Au4Sn3 (I4/mmm)

This crystal was built from Au4Al3 (I4/mmm) by replacing Al by Sn.

How was it computed?
The DFT code relaxed the cell in r2SCAN, with the DFT code's soft PAW datasets, plane waves to 500 eV, Gaussian smearing of 0.1 eV. A copy was also relaxed with the hybrid HSE06, PBEsol and the machine-learned potential PET-OMat-S.

Computing times, on virtual CPUs of a shared Intel Xeon server
Method | k-points | One run
r2SCAN | 12×12×12 | 6 min on 2 CPUs
PBEsol | 12×12×12 | 3.7 min on 2 CPUs
r2SCAN+SOC | 12×12×12 | 3.1 min on 8 CPUs
HSE06 | 10×10×10 | 2 min on 16 CPUs
PET-OMat-S | n/a | under 1 s on 1 CPU
One run is the wall time to compute the 7-atom cell from scratch, at fixed geometry with those k-points, plus any analysis of its bands, orbitals and charges, which differs between methods.

A machine-learned potential finds that this structure, once disturbed, distorts and gains at least 10 meV per atom. HSE06 tends to make a metal's bands too wide and its moments too large, so a GGA is often nearer to measurement. The density of states is a broadened average over interpolated bands, and can be 20% or more from the value at the Fermi level itself.

Where are the atoms?
The crystal is tetragonal (I4/mmm). Its primitive cell in POSCAR format:
Au4Sn3
1.0
-2.5617 0 2.5617
-2.5617 0 -2.5617
0 -11.8878 2.5617
Sn Au
3 4
Direct
0 0 0
0.3148 0.6852 0.3704
0.6852 0.3148 0.6296
0.1274 0.8726 0.7453
0.8726 0.1274 0.2547
0.4371 0.5629 0.1258
0.5629 0.4371 0.8742

What does the calculation predict?
Property | r2SCAN | HSE06 | PBEsol | PET-OMat-S
Formation energy (eV/atom) | 0.018 | −0.005 | −0.077 | −0.086
Volume per atom (Å³) | 22.29 | 21.80 | 21.04 | 22.26
Density of states at E_F (states/eV per atom) | 0.32 | 0.31 | 0.36 | n/a
Highest phonon at Γ (cm⁻¹) | 120 | n/a | 122 | 110

It has no band gap in r2SCAN. It has none in HSE06 either.

What is known of its stability?
At 0 K, r2SCAN finds no imaginary vibration at the zone centre, though PET-OMat-S finds it unstable against strain.